Ni2Cu2Al2In (Amm2)

Ni2Cu2Al2In was modelled from Co2Cu2Al3 (I4mm; itself made from Al by substitution) by replacing Co by Ni, then replacing 33.3% of the Al by In in an ordered pattern.

The geometry is from r2SCAN (our DFT code, 500 eV cutoff) under symmetry constraints. Single-point runs followed with the hybrid HSE06 (our DFT code). Values from the machine-learned potential PET-OMat-S follow a separate relaxation.

Computing times, on virtual CPUs of a shared AMD EPYC server
Method | k-points | One run
r2SCAN (our DFT code) | 8×8×8 | 2.9 min on 2 CPUs
r2SCAN (GPAW) | 8×8×8 | not given
r2SCAN+rVV10 (our DFT code) | 8×8×8 | 79 s on 2 CPUs
HSE06 (our DFT code) | 8×8×8 | 2 min on 16 CPUs
PET-OMat-S | n/a | under 1 s on 1 CPU
One run is the wall time to compute the 14-atom cell from scratch, at fixed geometry with those k-points, plus any analysis of its bands, orbitals and charges, which differs between methods.

The properties listed below are for a state with no moment on Ni. HSE06 tends to make a metal's bands too wide and its moments too large, so a GGA is often nearer to measurement. The density of states is a broadened average over interpolated bands, and can be 20% or more from the value at the Fermi level itself.

The crystal is orthorhombic (Amm2). Its primitive cell in extended XYZ format, in Å:
14
Lattice="2.9806 -2.9806 0 -2.9859 -2.9859 0 -1.493 -1.493 -10.3072" pbc="T T T"
In -2.986 -2.986 -0.025
In -1.493 -1.493 -4.355
Al -1.496 -4.476 -10.299
Al -1.496 -4.476 -7.447
Al -1.493 -1.493 -7.444
Al -1.496 -4.476 -4.23
Ni -2.986 -2.986 -8.735
Ni -0.003 -2.983 -8.732
Ni -2.986 -2.986 -2.911
Ni -0.003 -2.983 -2.86
Cu -2.986 -2.986 -5.995
Cu -0.003 -2.983 -6.003
Cu -1.496 -4.476 -1.572
Cu -1.493 -1.493 -1.542

At 0 K, PET-OMat-S finds no imaginary vibration in a supercell of 56 atoms. Its r2SCAN energy of mixing from Ni2Cu2Al3 and Ni2Cu2In3 in the I4mm structure is +46 meV/atom.

Property | Method and value
Formation energy (eV/atom) | r2SCAN gives −0.240, PET-OMat-S gives −0.229
Volume per atom (Å³) | r2SCAN gives 13.10, PET-OMat-S gives 13.46
Bulk modulus (GPa) | PET-OMat-S gives 129
Density of states within 0.4 eV of E_F (states/eV per atom) | r2SCAN gives 0.35, HSE06 gives 0.25

It has no band gap in r2SCAN. It has none in HSE06 either.